Relaxed structures: Si5C

One point defect at a time was put into Si5C: C vacancy; Si vacancy (site 1 of 3); Cu interstitial. The perfect cell has 30 atoms. Its lattice was held, and the atoms relaxed.

A neutral C vacancy in Si5C (I-4m2), 30-atom cell, relaxed in PBEsol (Quantum ESPRESSO):
29
Lattice="3.5663 7.1326 0 7.1326 -3.5663 0 -1.7831 5.3494 -7.6975" pbc="T T T"
Si 1.853 5.306 -7.664
Si 1.712 8.954 -7.664
Si 5.419 8.937 -7.594
Si 8.845 8.889 -7.594
Si 5.336 3.69 -6.393
Si 5.361 7.004 -6.393
Si 1.782 7.13 -6.302
Si 1.93 3.544 -6.114
Si 8.768 7.149 -6.114
Si 7.113 3.538 -4.898
Si 3.584 7.156 -4.898
Si -0.001 3.564 -4.835
Si 3.787 3.752 -4.671
Si 6.911 6.941 -4.671
C 7.222 1.804 -3.894
C 3.475 8.89 -3.894
C 7.051 5.189 -3.815
C 3.646 5.504 -3.815
Si 1.638 1.556 -2.986
Si 5.493 2.005 -2.986
Si 8.841 5.312 -2.907
Si 1.856 5.381 -2.907
Si 5.349 5.347 -2.757
Si 5.234 0.096 -1.64
Si 1.896 3.465 -1.64
Si 8.915 3.564 -1.404
Si 1.754 -0.026 -1.282
Si 5.377 3.587 -1.282
Si 7.132 -0.003 -0.309

A neutral Si vacancy (site 1 of 3) in Si5C (I-4m2), 30-atom cell, relaxed in PBEsol (Quantum ESPRESSO):
29
Lattice="3.5663 7.1326 0 7.1326 -3.5663 0 -1.7831 5.3494 -7.6975" pbc="T T T"
Si 5.342 2.307 -7.65
Si 5.357 4.826 -7.65
Si 1.783 5.349 -7.658
Si 2.044 3.488 -6.259
Si 5.296 6.859 -6.327
Si 1.522 7.211 -6.259
Si 1.836 10.973 -6.327
Si 0.101 3.58 -4.866
Si 3.466 7.119 -4.866
Si 7.133 7.133 -4.866
Si 3.958 3.547 -4.791
Si 6.741 3.586 -4.791
C 3.631 1.747 -3.86
C 7.126 1.787 -3.854
C 3.573 5.346 -3.854
C 7.068 5.386 -3.86
C 3.566 8.916 -3.905
Si 1.842 1.793 -2.909
Si 1.783 5.349 -2.892
Si 8.857 5.34 -2.909
Si 5.388 1.733 -2.83
Si 5.311 5.4 -2.83
Si 5.383 -0.053 -1.375
Si 1.75 0.053 -1.375
Si 1.724 3.563 -1.422
Si 5.349 3.566 -1.415
Si 8.975 3.57 -1.422
Si 7.166 3.417 -0.007
Si 3.532 3.716 -0.007

A neutral Cu interstitial in Si5C (I-4m2), 30-atom cell, relaxed in PBEsol (Quantum ESPRESSO):
31
Lattice="3.5663 7.1326 0 7.1326 -3.5663 0 -1.7831 5.3494 -7.6975" pbc="T T T"
Si 1.862 5.393 -7.552
Si 1.824 8.942 -7.61
Si 5.461 8.934 -7.604
Si 5.241 1.763 -7.513
Si 5.341 6.873 -6.64
Si 5.523 3.736 -6.415
Si 2.039 7.194 -6.162
Si 1.91 3.537 -6.109
Si 8.814 7.138 -6.089
Si 3.824 4.11 -4.914
Si 6.868 6.624 -4.915
Si 7.25 3.482 -4.839
Si 0.017 3.608 -4.743
Si 3.948 7.4 -4.694
C 5.736 7.869 -4.152
Cu 3.667 1.967 -4.065
C 7.321 1.795 -3.839
C 7.053 5.093 -3.802
C 3.705 5.648 -3.806
C 3.332 9.062 -3.753
Si 8.748 5.366 -2.882
Si 1.957 5.453 -2.9
Si 5.653 1.952 -2.85
Si 1.415 1.677 -2.741
Si 5.391 5.446 -2.746
Si 5.185 0.067 -1.566
Si 2.044 3.568 -1.615
Si 8.953 3.625 -1.402
Si 5.431 3.654 -1.304
Si 1.738 0.013 -1.15
Si 7.187 -0.122 -0.486
